Relaxed structures: Sn9Si7

The amount of Ga in Sn9Si7 was varied, by putting it in place of one Sn atom (site 4 of 7) in cells of 32 and 16 atoms. In each cell the atoms and the lattice relaxed.

Sn9Si7 (Cm), relaxed in LDA (CP2K):
{"group": "Cm", "cell": {"a": 8.453, "b": 8.436, "c": 11.933, "beta": 90.16}, "sites": [["Si", "2a", 0.2475, 0, 0.8722], ["Si", "2a", 0.2635, 0, 0.3836], ["Si", "2a", 0.4891, 0, 0.5053], ["Si", "4b", 0.0019, 0.248, 0.1277], ["Si", "4b", 0.498, 0.2364, 0.6169], ["Sn", "2a", 0.0088, 0, 0.5037], ["Sn", "2a", 0.0097, 0, 0.0047], ["Sn", "2a", 0.2358, 0.5, 0.3831], ["Sn", "2a", 0.2522, 0.5, 0.8726], ["Sn", "2a", 0.4915, 0, 0.0043], ["Sn", "4b", 0.2485, 0.2413, 0.74], ["Sn", "4b", 0.2525, 0.2409, 0.2506]]}

Ga substituting for Sn (site 4 of 7) in Sn9Si7 (Cm), 5.56% Ga, relaxed in r2SCAN (VASP):
32
Lattice="0 8.5114 0 -8.5553 0 0.0115 4.2615 -4.2557 12.1317" pbc="T T T"
Sn -4.354 0 0.018
Ga -8.416 0 0.107
Sn -4.184 4.256 0.068
Sn -0.086 4.256 0.082
Si 0.014 2.007 1.464
Si 0.014 6.505 1.464
Si -4.262 2.128 1.557
Si -4.262 6.383 1.557
Sn -6.427 2.033 3.014
Sn -2.086 2.2 3.006
Sn -2.086 6.311 3.006
Sn -6.427 6.478 3.014
Sn -6.563 4.256 4.648
Si -2.012 4.256 4.642
Si -6.306 0 4.673
Sn -2.277 0 4.668
Si -4.393 0 6.144
Sn 0.075 0 6.142
Sn -4.201 4.256 6.102
Si -0.111 4.256 6.133
Si -0.036 -2.266 7.503
Si -4.317 -2.007 7.489
Si -4.317 2.007 7.489
Si -0.036 2.266 7.503
Sn -2.182 -2.242 8.996
Sn 2.112 -2.093 8.999
Sn 2.112 2.093 8.999
Sn -2.182 2.242 8.996
Sn -2.147 0 10.594
Si 2.11 0 10.576
Si -2.288 4.256 10.665
Sn 2.296 4.256 10.71

Ga substituting for Sn (site 4 of 7) in Sn9Si7 (Cm), 5.56% Ga, relaxed in PBEsol (VASP):
32
Lattice="0 8.4831 0 -8.5292 0 0.0114 4.2485 -4.2415 12.0847" pbc="T T T"
Sn -4.34 0 0.012
Ga -8.383 0 0.11
Sn -4.169 4.242 0.069
Sn -0.089 4.242 0.084
Si 0.015 1.999 1.456
Si 0.015 6.484 1.456
Si -4.247 2.119 1.551
Si -4.247 6.364 1.551
Sn -6.407 2.028 3.001
Sn -2.078 2.193 2.994
Sn -2.078 6.29 2.994
Sn -6.407 6.455 3.001
Sn -6.542 4.242 4.633
Si -2.007 4.242 4.623
Si -6.288 0 4.653
Sn -2.272 0 4.652
Si -4.383 0 6.121
Sn 0.075 0 6.119
Sn -4.186 4.242 6.08
Si -0.113 4.242 6.11
Si -0.037 -2.257 7.473
Si -4.306 -2.002 7.461
Si -4.306 2.002 7.461
Si -0.037 2.257 7.473
Sn -2.177 -2.235 8.959
Sn 2.103 -2.09 8.964
Sn 2.103 2.09 8.964
Sn -2.177 2.235 8.959
Si 2.104 0 10.532
Sn -2.141 0 10.554
Si -2.282 4.242 10.624
Sn 2.297 4.242 10.676

Ga substituting for Sn (site 4 of 7) in Sn9Si7 (Cm), 5.56% Ga, relaxed in LDA (CP2K):
32
Lattice="0 8.3758 0 -8.4047 0 0.01 4.1883 -4.1879 11.9252" pbc="T T T"
Sn -4.27 0 0.015
Ga -8.277 0 0.1
Sn -4.121 4.188 0.06
Sn -0.078 4.188 0.077
Si 0.01 1.98 1.441
Si 0.01 6.396 1.441
Si -4.19 2.095 1.526
Si -4.19 6.281 1.526
Sn -6.316 2.011 2.965
Sn -2.055 2.161 2.96
Sn -2.055 6.214 2.96
Sn -6.316 6.365 2.965
Si -6.202 0 4.581
Sn -2.223 0 4.575
Sn -6.432 4.188 4.561
Si -1.988 4.188 4.558
Si -4.306 0 6.033
Sn 0.069 0 6.03
Sn -4.133 4.188 6
Si -0.101 4.188 6.025
Si -0.03 -2.218 7.379
Si -4.236 -1.983 7.369
Si -4.236 1.983 7.369
Si -0.03 2.218 7.379
Sn -2.136 -2.196 8.851
Sn 2.078 -2.061 8.854
Sn 2.078 2.061 8.854
Sn -2.136 2.196 8.851
Sn -2.11 0 10.414
Si 2.076 0 10.4
Si -2.241 4.188 10.477
Sn 2.248 4.188 10.517

Ga substituting for Sn (site 4 of 7) in Sn9Si7 (Cm), 11.1% Ga, relaxed in r2SCAN (VASP):
16
Lattice="4.2511 -4.2563 -0.0208 4.2511 4.2563 -0.0208 -0.0586 0 12.0459" pbc="T T T"
Sn 4.173 0 0.03
Ga 0.154 0 0.111
Si 4.242 -2.231 1.422
Si 4.242 2.231 1.422
Sn 2.132 -2.043 2.945
Sn 2.132 2.043 2.945
Si 2.224 0 4.587
Sn 6.209 0 4.568
Sn 0.063 0 6.078
Si 4.116 0 6.068
Si 4.184 -1.991 7.424
Si 4.184 1.991 7.424
Sn 2.068 -2.052 8.952
Sn 2.068 2.052 8.952
Si 1.941 0 10.557
Sn 6.473 0 10.586

Ga substituting for Sn (site 4 of 7) in Sn9Si7 (Cm), 11.1% Ga, relaxed in PBEsol (VASP):
16
Lattice="4.2397 -4.2422 -0.0211 4.2397 4.2422 -0.0211 -0.0594 0 11.9906" pbc="T T T"
Sn 4.164 0 0.02
Ga 0.166 0 0.115
Si 4.23 -2.222 1.411
Si 4.23 2.222 1.411
Sn 2.126 -2.038 2.928
Sn 2.126 2.038 2.928
Sn 6.19 0 4.55
Si 2.214 0 4.562
Si 4.1 0 6.04
Sn 0.063 0 6.052
Si 4.168 -1.986 7.392
Si 4.168 1.986 7.392
Sn 2.057 -2.049 8.912
Sn 2.057 2.049 8.912
Si 1.935 0 10.508
Sn 6.469 0 10.547

Ga substituting for Sn (site 4 of 7) in Sn9Si7 (Cm), 11.1% Ga, relaxed in LDA (CP2K):
16
Lattice="4.1787 -4.1894 -0.0208 4.1787 4.1894 -0.0208 -0.0585 0 11.8469" pbc="T T T"
Sn 4.11 0 0.026
Ga 0.143 0 0.103
Si 4.164 -2.191 1.4
Si 4.164 2.191 1.4
Sn 2.09 -2.018 2.902
Sn 2.09 2.018 2.902
Si 2.174 0 4.504
Sn 6.117 0 4.483
Sn 0.055 0 5.976
Si 4.054 0 5.962
Si 4.117 -1.97 7.307
Si 4.117 1.97 7.307
Sn 2.037 -2.026 8.811
Sn 2.037 2.026 8.811
Si 1.913 0 10.381
Sn 6.353 0 10.403
